Relaxed structures: FePd3

In FePd3, a fraction x of the Fe atoms was replaced by Hf. Every composition used one cell of 12 atoms with 3 of these sites, and the atoms and the lattice relaxed.

FePd3 (R-3m), spin-polarized, relaxed in r2SCAN (our DFT code):
{"group": "R-3m", "cell": {"a": 5.461, "c": 6.685}, "sites": [["Fe", "3a", 0, 0, 0], ["Pd", "9e", 0, 0.5, 0]]}

FePd3 (R-3m), spin-polarized, relaxed in PBEsol (our DFT code):
{"group": "R-3m", "cell": {"a": 5.407, "c": 6.637}, "sites": [["Fe", "3a", 0, 0, 0], ["Pd", "9e", 0, 0.5, 0]]}

FePd3 (R-3m), spin-polarized, relaxed in optPBE-vdW (VASP):
{"group": "R-3m", "cell": {"a": 5.512, "c": 6.763}, "sites": [["Fe", "3a", 0, 0, 0], ["Pd", "9e", 0, 0.5, 0]]}

FePd3 (R-3m), spin-polarized, relaxed in HSE06 (our DFT code):
{"group": "R-3m", "cell": {"a": 5.477, "c": 6.694}, "sites": [["Fe", "3a", 0, 0, 0], ["Pd", "9e", 0, 0.5, 0]]}

FePd3 (R-3m), spin-polarized, relaxed in HISS (our DFT code):
{"group": "R-3m", "cell": {"a": 5.474, "c": 6.687}, "sites": [["Fe", "3a", 0, 0, 0], ["Pd", "9e", 0, 0.5, 0]]}

HfFe2Pd9 (P-3m1), spin-polarized, not the ground state, relaxed in PBEsol (our DFT code):
{"group": "P-3m1", "cell": {"a": 5.485, "c": 6.709}, "sites": [["Fe", "2d", "1/3", "2/3", 0.6724], ["Hf", "1a", 0, 0, 0], ["Pd", "3e", 0, 0.5, 0], ["Pd", "6i", 0.1683, 0.3365, 0.337]]}

HfFe2Pd9 (P-3m1), spin-polarized, not the ground state, relaxed in optPBE-vdW (VASP):
{"group": "P-3m1", "cell": {"a": 5.586, "c": 6.831}, "sites": [["Fe", "2d", "1/3", "2/3", 0.6728], ["Hf", "1a", 0, 0, 0], ["Pd", "3e", 0, 0.5, 0], ["Pd", "6i", 0.1679, 0.3358, 0.3362]]}

HfFe2Pd9 (P-3m1), spin-polarized, not the ground state, relaxed in HSE06 (our DFT code):
{"group": "P-3m1", "cell": {"a": 5.539, "c": 6.772}, "sites": [["Fe", "2d", "1/3", "2/3", 0.6718], ["Hf", "1a", 0, 0, 0], ["Pd", "3e", 0, 0.5, 0], ["Pd", "6i", 0.1678, 0.3356, 0.3359]]}

HfFe2Pd9 (P-3m1), spin-polarized, not the ground state, relaxed in HISS (our DFT code):
{"group": "P-3m1", "cell": {"a": 5.535, "c": 6.767}, "sites": [["Fe", "2d", "1/3", "2/3", 0.6718], ["Hf", "1a", 0, 0, 0], ["Pd", "3e", 0, 0.5, 0], ["Pd", "6i", 0.1677, 0.3353, 0.3356]]}

Hf2FePd9 (P-3m1), spin-polarized, not the ground state, relaxed in PBEsol (our DFT code):
{"group": "P-3m1", "cell": {"a": 5.546, "c": 6.778}, "sites": [["Fe", "1a", 0, 0, 0], ["Hf", "2d", "1/3", "2/3", 0.6622], ["Pd", "3e", 0, 0.5, 0], ["Pd", "6i", 0.1655, 0.3309, 0.33]]}

Hf2FePd9 (P-3m1), spin-polarized, not the ground state, relaxed in HSE06 (our DFT code):
{"group": "P-3m1", "cell": {"a": 5.588, "c": 6.831}, "sites": [["Fe", "1a", 0, 0, 0], ["Hf", "2d", "1/3", "2/3", 0.6631], ["Pd", "3e", 0, 0.5, 0], ["Pd", "6i", 0.1659, 0.3319, 0.3311]]}

Hf2FePd9 (P-3m1), spin-polarized, not the ground state, relaxed in HISS (our DFT code):
{"group": "P-3m1", "cell": {"a": 5.581, "c": 6.825}, "sites": [["Fe", "1a", 0, 0, 0], ["Hf", "2d", "1/3", "2/3", 0.6636], ["Pd", "3e", 0, 0.5, 0], ["Pd", "6i", 0.1661, 0.3322, 0.3314]]}

HfPd3 (Pm-3m), relaxed in HISS (our DFT code):
{"group": "Pm-3m", "cell": {"a": 3.977}, "sites": [["Hf", "1a", 0, 0, 0], ["Pd", "3c", 0, 0.5, 0.5]]}
